Tetragonal FeTiSbO6 from first principles

The starting structure is Materials Project mp-1216868.

VASP relaxed the atoms and the lattice in PBE+U, with PBE PAW potentials (O, Ti_pv, Fe_pv, Sb), a 520 eV cutoff, Gaussian smearing of 0.05 eV, U = 5.3 eV on Fe d and 5×5×3 k-points along the computed cell's own vectors. r2SCAN was run once at that geometry, with no U, from the same starting spins. The spins are collinear and spin–orbit coupling is left out, so no moment has an orbital part. An atom's moment is the part within a sphere round it, so the atoms' moments needn't add up to the cell's. In a test, such moments on V to Ni lay typically 0.2 to 0.4 μB from measured ordered moments. In a test, a search of spin orders like the one below ended with antiparallel spins for three in four known antiferromagnets, and with parallel ones for seven in eight ferromagnets.

Computing times, on virtual CPUs of a shared Intel Xeon server
Method | k-points | Work | Runs | Total CPU time
PBE+U (VASP) | 5×5×3 | 1 cell of 18 atoms, relaxed | 5 | 23 min
r2SCAN (VASP) | 5×5×3 | 1 cell of 18 atoms, fixed geometry | 1 | 21 min
A total includes any relaxation, mostly from another method's geometry, and further runs for band edges, spin states, other properties or references, whose cells and meshes can differ.

The PBE+U formation energy is against the pure elements, each relaxed by the same method but with no U on Fe. It includes the fitted corrections of Wang et al. (2021) that the Materials Project uses: −0.687 eV for each O and −2.256 eV for each Fe. In a test on known compounds, such values lay typically 0.05 eV per atom from measured enthalpies, and over 0.18 in one case of ten. It doesn't show whether the crystal is stable against other compounds.

Property | Method and value
Net spin moment of the 18-atom cell | PBE+U gives 0.00 μB, r2SCAN gives 0.00 μB
Formation energy | PBE+U gives −2.375 eV/atom
Volume | PBE+U gives 11.24 Å³ per atom

In PBE+U the state given has antiparallel spins that cancel, and a gap at the computed k-points. Its spins started with sizes of 5 μB on Fe. The crystal was first relaxed from a start with parallel spins, and one other pattern of signs was then tried at that geometry. That lay 4 meV per atom of Fe below the first state, so it was relaxed in its turn and is the one given. The first had parallel spins, with a net moment of 10.00 μB for this cell. So small a difference leaves the true order open. The relaxation kept the symmetry of the atoms and their starting spins. Any distortions of under 0.02 Å were then averaged out.

The crystal is tetragonal (P42nm). Its 18-atom cell in fractional coordinates:
a, b, c = 4.69, 4.69, 9.199 Å; α, β, γ = 90°, 90°, 90°
O 0.1917 0.8083 0.1651
O 0.1979 0.8021 0.498
O 0.1949 0.8051 0.8386
O 0.8083 0.1917 0.1651
O 0.8021 0.1979 0.498
O 0.8051 0.1949 0.8386
O 0.3021 0.3021 0.998
O 0.3051 0.3051 0.3386
O 0.3083 0.3083 0.6651
O 0.6979 0.6979 0.998
O 0.6949 0.6949 0.3386
O 0.6917 0.6917 0.6651
Ti 0.5 0.5 0.4964
Ti 0 0 0.9964
Fe 0.5 0.5 0.1667
Fe 0 0 0.6667
Sb 0.5 0.5 0.8336
Sb 0 0 0.3336

Spin moments in μB, in the same order of atoms:
PBE+U: 0.07 −0.07 −0.06 0.07 −0.07 −0.06 0.07 0.06 −0.07 0.07 0.06 −0.07 −0.02 0.02 4.32 −4.32 −0.01 0.01
r2SCAN: 0.09 −0.09 −0.08 0.09 −0.09 −0.08 0.09 0.08 −0.09 0.09 0.08 −0.09 −0.02 0.02 4.16 −4.16 −0.01 0.01